Relaxed structures: Au2HgIn

In Au2HgIn at 0.5 GPa, every Hg atom was replaced by Zn or Ag. Each began in the structure of Au2HgIn, and the atoms and the lattice relaxed at 0.5 GPa within its symmetry.

Au2ZnIn (P-6m2), at 0.5 GPa, relaxed in LDA (VASP):
{"group": "P-6m2", "cell": {"a": 3.886, "c": 17.671}, "sites": [["Au", "2i", "2/3", "1/3", 0.0764], ["Au", "2i", "2/3", "1/3", 0.2302], ["Au", "2i", "2/3", "1/3", 0.4094], ["In", "1d", "1/3", "2/3", 0.5], ["In", "2g", 0, 0, 0.3205], ["Zn", "1a", 0, 0, 0], ["Zn", "2h", "1/3", "2/3", 0.1542]]}
